Relaxed structures: Co2Ni2SiGe

A uniaxial stress strained Co2Ni2SiGe along [001]. Positive strain is tensile. Indices refer to the conventional cell of the ordered crystal (Pm). The atoms and the rest of the lattice relaxed, so that the only stress is the imposed one.

Co2Ni2SiGe (Pm), relaxed in PBE (CP2K):
{"group": "Pm", "cell": {"a": 5.061, "b": 3.748, "c": 7.188, "beta": 90.32}, "sites": [["Co", "1a", 0.3254, 0, 0.0564], ["Co", "1a", 0.4626, 0, 0.7115], ["Co", "1a", 0.9631, 0, 0.7862], ["Co", "1b", 0.6611, 0.5, 0.9283], ["Ge", "1a", 0.29, 0, 0.3905], ["Ge", "1a", 0.7902, 0, 0.1012], ["Ni", "1a", 0.8235, 0, 0.443], ["Ni", "1b", 0.0476, 0.5, 0.2106], ["Ni", "1b", 0.1649, 0.5, 0.573], ["Ni", "1b", 0.5493, 0.5, 0.2908], ["Si", "1b", 0.2108, 0.5, 0.8909], ["Si", "1b", 0.7115, 0.5, 0.6175]]}

Co2Ni2SiGe (Pm), -0.75% uniaxial strain along [001], relaxed in PBEsol (VASP):
{"group": "Pm", "cell": {"a": 4.956, "b": 3.72, "c": 7.042, "beta": 90.17}, "sites": [["Co", "1a", 0.3248, 0, 0.0581], ["Co", "1a", 0.4625, 0, 0.7145], ["Co", "1a", 0.9628, 0, 0.7827], ["Co", "1b", 0.6638, 0.5, 0.9295], ["Ge", "1a", 0.2934, 0, 0.3923], ["Ge", "1a", 0.7957, 0, 0.1011], ["Ni", "1a", 0.8221, 0, 0.4403], ["Ni", "1b", 0.0456, 0.5, 0.2144], ["Ni", "1b", 0.1683, 0.5, 0.5717], ["Ni", "1b", 0.5466, 0.5, 0.2881], ["Si", "1b", 0.2059, 0.5, 0.8925], ["Si", "1b", 0.7086, 0.5, 0.6148]]}

Co2Ni2SiGe (Pm), -0.75% uniaxial strain along [001], relaxed in PBE (CP2K):
{"group": "Pm", "cell": {"a": 5.074, "b": 3.759, "c": 7.135, "beta": 90.26}, "sites": [["Co", "1a", 0.3255, 0, 0.057], ["Co", "1a", 0.4641, 0, 0.7115], ["Co", "1a", 0.9643, 0, 0.786], ["Co", "1b", 0.6612, 0.5, 0.9285], ["Ge", "1a", 0.289, 0, 0.3911], ["Ge", "1a", 0.7892, 0, 0.1008], ["Ni", "1a", 0.8232, 0, 0.442], ["Ni", "1b", 0.0456, 0.5, 0.2105], ["Ni", "1b", 0.1655, 0.5, 0.573], ["Ni", "1b", 0.5474, 0.5, 0.2913], ["Si", "1b", 0.212, 0.5, 0.8916], ["Si", "1b", 0.713, 0.5, 0.6167]]}

Co2Ni2SiGe (Pm), +0.75% uniaxial strain along [001], relaxed in PBEsol (VASP):
{"group": "Pm", "cell": {"a": 4.935, "b": 3.698, "c": 7.149, "beta": 90.31}, "sites": [["Co", "1a", 0.3249, 0, 0.0572], ["Co", "1a", 0.4596, 0, 0.7145], ["Co", "1a", 0.9606, 0, 0.7832], ["Co", "1b", 0.6635, 0.5, 0.9291], ["Ge", "1a", 0.2954, 0, 0.3909], ["Ge", "1a", 0.7974, 0, 0.1021], ["Ni", "1a", 0.8229, 0, 0.4421], ["Ni", "1b", 0.0489, 0.5, 0.2146], ["Ni", "1b", 0.1667, 0.5, 0.5715], ["Ni", "1b", 0.5501, 0.5, 0.2872], ["Si", "1b", 0.204, 0.5, 0.891], ["Si", "1b", 0.706, 0.5, 0.6166]]}

Co2Ni2SiGe (Pm), +0.75% uniaxial strain along [001], relaxed in PBE (CP2K):
{"group": "Pm", "cell": {"a": 5.048, "b": 3.738, "c": 7.242, "beta": 90.38}, "sites": [["Co", "1a", 0.3253, 0, 0.0559], ["Co", "1a", 0.4614, 0, 0.7117], ["Co", "1a", 0.9622, 0, 0.7862], ["Co", "1b", 0.6612, 0.5, 0.928], ["Ge", "1a", 0.2909, 0, 0.39], ["Ge", "1a", 0.7912, 0, 0.1015], ["Ni", "1a", 0.8235, 0, 0.4438], ["Ni", "1b", 0.0493, 0.5, 0.2109], ["Ni", "1b", 0.1645, 0.5, 0.5731], ["Ni", "1b", 0.5509, 0.5, 0.2902], ["Si", "1b", 0.2096, 0.5, 0.8903], ["Si", "1b", 0.7102, 0.5, 0.6184]]}

Co2Ni2SiGe (Pm), +1.5% uniaxial strain along [001], relaxed in PBEsol (VASP):
{"group": "Pm", "cell": {"a": 4.924, "b": 3.687, "c": 7.202, "beta": 90.37}, "sites": [["Co", "1a", 0.3248, 0, 0.0567], ["Co", "1a", 0.4584, 0, 0.7146], ["Co", "1a", 0.9596, 0, 0.7833], ["Co", "1b", 0.6635, 0.5, 0.9289], ["Ge", "1a", 0.2962, 0, 0.3904], ["Ge", "1a", 0.7981, 0, 0.1025], ["Ni", "1a", 0.823, 0, 0.443], ["Ni", "1b", 0.0504, 0.5, 0.2148], ["Ni", "1b", 0.1661, 0.5, 0.5715], ["Ni", "1b", 0.5516, 0.5, 0.2865], ["Si", "1b", 0.2032, 0.5, 0.8903], ["Si", "1b", 0.7049, 0.5, 0.6175]]}

Co2Ni2SiGe (Pm), +1.5% uniaxial strain along [001], relaxed in PBE (CP2K):
{"group": "Pm", "cell": {"a": 5.035, "b": 3.728, "c": 7.296, "beta": 90.42}, "sites": [["Co", "1a", 0.325, 0, 0.0554], ["Co", "1a", 0.4605, 0, 0.7119], ["Co", "1a", 0.9615, 0, 0.7862], ["Co", "1b", 0.6614, 0.5, 0.9277], ["Ge", "1a", 0.2916, 0, 0.3895], ["Ge", "1a", 0.7919, 0, 0.1017], ["Ni", "1a", 0.8234, 0, 0.4447], ["Ni", "1b", 0.0504, 0.5, 0.2113], ["Ni", "1b", 0.1644, 0.5, 0.5733], ["Ni", "1b", 0.552, 0.5, 0.2896], ["Si", "1b", 0.2087, 0.5, 0.8897], ["Si", "1b", 0.7091, 0.5, 0.6192]]}

Co2Ni2SiGe (Pm), +1.5% uniaxial strain along [001], other dimensions held, relaxed in PBEsol (VASP):
{"group": "Pm", "cell": {"a": 4.945, "b": 3.709, "c": 7.202, "beta": 90.25}, "sites": [["Co", "1a", 0.3245, 0, 0.0566], ["Co", "1a", 0.4596, 0, 0.7142], ["Co", "1a", 0.9606, 0, 0.7835], ["Co", "1b", 0.6636, 0.5, 0.9292], ["Ge", "1a", 0.295, 0, 0.3904], ["Ge", "1a", 0.7969, 0, 0.1023], ["Ni", "1a", 0.8226, 0, 0.4429], ["Ni", "1b", 0.0492, 0.5, 0.214], ["Ni", "1b", 0.1669, 0.5, 0.5714], ["Ni", "1b", 0.5503, 0.5, 0.2877], ["Si", "1b", 0.2044, 0.5, 0.8903], ["Si", "1b", 0.7064, 0.5, 0.6176]]}

Co2Ni2SiGe (Pm), +1.5% uniaxial strain along [001], other dimensions held, relaxed in PBE (CP2K):
{"group": "Pm", "cell": {"a": 5.061, "b": 3.748, "c": 7.296, "beta": 90.33}, "sites": [["Co", "1a", 0.325, 0, 0.0553], ["Co", "1a", 0.4614, 0, 0.7114], ["Co", "1a", 0.9623, 0, 0.7866], ["Co", "1b", 0.6611, 0.5, 0.9279], ["Ge", "1a", 0.2904, 0, 0.3895], ["Ge", "1a", 0.7906, 0, 0.1016], ["Ni", "1a", 0.8234, 0, 0.4444], ["Ni", "1b", 0.0495, 0.5, 0.2103], ["Ni", "1b", 0.1645, 0.5, 0.5733], ["Ni", "1b", 0.5511, 0.5, 0.2908], ["Si", "1b", 0.2101, 0.5, 0.8897], ["Si", "1b", 0.7106, 0.5, 0.6192]]}
